Relaxed structures: Bi2AsS

In Bi2AsS, every As atom was replaced by P or Sb. Each began in the structure of Bi2AsS, and the atoms and the lattice relaxed within its symmetry.

Bi2AsS (R-3m), relaxed in PBEsol (our DFT code):
{"group": "R-3m", "cell": {"a": 3.994, "c": 22.099}, "sites": [["As", "3a", 0, 0, 0], ["Bi", "6c", 0, 0, 0.2507], ["S", "3b", 0, 0, 0.5]]}

Bi2AsS (R-3m), relaxed in LDA (GPAW):
{"group": "R-3m", "cell": {"a": 3.972, "c": 21.847}, "sites": [["As", "3a", 0, 0, 0], ["Bi", "6c", 0, 0, 0.2506], ["S", "3b", 0, 0, 0.5]]}

Bi2AsS (R-3m), relaxed in MS-B86bl (VASP):
{"group": "R-3m", "cell": {"a": 4.026, "c": 22.31}, "sites": [["As", "3a", 0, 0, 0], ["Bi", "6c", 0, 0, 0.2513], ["S", "3b", 0, 0, 0.5]]}

Bi2AsS (R-3m), relaxed in HSE06 (our DFT code):
{"group": "R-3m", "cell": {"a": 3.997, "c": 22.366}, "sites": [["As", "3a", 0, 0, 0], ["Bi", "6c", 0, 0, 0.2511], ["S", "3b", 0, 0, 0.5]]}

Bi2AsS (R-3m), relaxed in optB88-vdW (SIESTA):
{"group": "R-3m", "cell": {"a": 4.119, "c": 22.316}, "sites": [["As", "3a", 0, 0, 0], ["Bi", "6c", 0, 0, 0.2504], ["S", "3b", 0, 0, 0.5]]}

Bi2PS (R-3m), unstable to distortion according to a learned potential, relaxed in PBEsol (our DFT code):
{"group": "R-3m", "cell": {"a": 3.918, "c": 21.893}, "sites": [["Bi", "6c", 0, 0, 0.2532], ["P", "3a", 0, 0, 0], ["S", "3b", 0, 0, 0.5]]}

Bi2PS (R-3m), unstable to distortion according to a learned potential, relaxed in MS-B86bl (VASP):
{"group": "R-3m", "cell": {"a": 3.956, "c": 22.117}, "sites": [["Bi", "6c", 0, 0, 0.2535], ["P", "3a", 0, 0, 0], ["S", "3b", 0, 0, 0.5]]}

Bi2PS (R-3m), unstable to distortion according to a learned potential, relaxed in HSE06 (our DFT code):
{"group": "R-3m", "cell": {"a": 3.916, "c": 22.199}, "sites": [["Bi", "6c", 0, 0, 0.2535], ["P", "3a", 0, 0, 0], ["S", "3b", 0, 0, 0.5]]}

Bi2PS (R-3m), unstable to distortion according to a learned potential, relaxed in optB88-vdW (SIESTA):
{"group": "R-3m", "cell": {"a": 4.036, "c": 22.183}, "sites": [["Bi", "6c", 0, 0, 0.2529], ["P", "3a", 0, 0, 0], ["S", "3b", 0, 0, 0.5]]}

Bi2SbS (R-3m), unstable to distortion according to a learned potential, relaxed in PBEsol (our DFT code):
{"group": "R-3m", "cell": {"a": 4.458, "c": 19.256}, "sites": [["Bi", "6c", 0, 0, 0.2424], ["S", "3b", 0, 0, 0.5], ["Sb", "3a", 0, 0, 0]]}

Bi2SbS (R-3m), unstable to distortion according to a learned potential, relaxed in LDA (GPAW):
{"group": "R-3m", "cell": {"a": 4.417, "c": 19.159}, "sites": [["Bi", "6c", 0, 0, 0.2426], ["S", "3b", 0, 0, 0.5], ["Sb", "3a", 0, 0, 0]]}

Bi2SbS (R-3m), unstable to distortion according to a learned potential, relaxed in vdW-DF2 (VASP):
{"group": "R-3m", "cell": {"a": 4.637, "c": 20.924}, "sites": [["Bi", "6c", 0, 0, 0.2443], ["S", "3b", 0, 0, 0.5], ["Sb", "3a", 0, 0, 0]]}

Bi2SbS (R-3m), unstable to distortion according to a learned potential, relaxed in MS-B86bl (VASP):
{"group": "R-3m", "cell": {"a": 4.481, "c": 19.577}, "sites": [["Bi", "6c", 0, 0, 0.2439], ["S", "3b", 0, 0, 0.5], ["Sb", "3a", 0, 0, 0]]}

Bi2SbS (R-3m), unstable to distortion according to a learned potential, relaxed in HSE06 (our DFT code):
{"group": "R-3m", "cell": {"a": 4.463, "c": 19.527}, "sites": [["Bi", "6c", 0, 0, 0.2437], ["S", "3b", 0, 0, 0.5], ["Sb", "3a", 0, 0, 0]]}

Bi2SbS (R-3m), unstable to distortion according to a learned potential, relaxed in optB88-vdW (SIESTA):
{"group": "R-3m", "cell": {"a": 4.531, "c": 19.984}, "sites": [["Bi", "6c", 0, 0, 0.2435], ["S", "3b", 0, 0, 0.5], ["Sb", "3a", 0, 0, 0]]}

Bi2PS (R-3m), held on the lattice of Bi2AsS, relaxed in PBEsol (our DFT code):
{"group": "R-3m", "cell": {"a": 3.993, "c": 22.1}, "sites": [["Bi", "6c", 0, 0, 0.2534], ["P", "3a", 0, 0, 0], ["S", "3b", 0, 0, 0.5]]}

Bi2PS (R-3m), held on the lattice of Bi2AsS, relaxed in MS-B86bl (VASP):
{"group": "R-3m", "cell": {"a": 4.025, "c": 22.311}, "sites": [["Bi", "6c", 0, 0, 0.2537], ["P", "3a", 0, 0, 0], ["S", "3b", 0, 0, 0.5]]}

Bi2PS (R-3m), held on the lattice of Bi2AsS, relaxed in HSE06 (our DFT code):
{"group": "R-3m", "cell": {"a": 3.997, "c": 22.363}, "sites": [["Bi", "6c", 0, 0, 0.2537], ["P", "3a", 0, 0, 0], ["S", "3b", 0, 0, 0.5]]}

Bi2PS (R-3m), held on the lattice of Bi2AsS, relaxed in optB88-vdW (SIESTA):
{"group": "R-3m", "cell": {"a": 4.12, "c": 22.313}, "sites": [["Bi", "6c", 0, 0, 0.253], ["P", "3a", 0, 0, 0], ["S", "3b", 0, 0, 0.5]]}
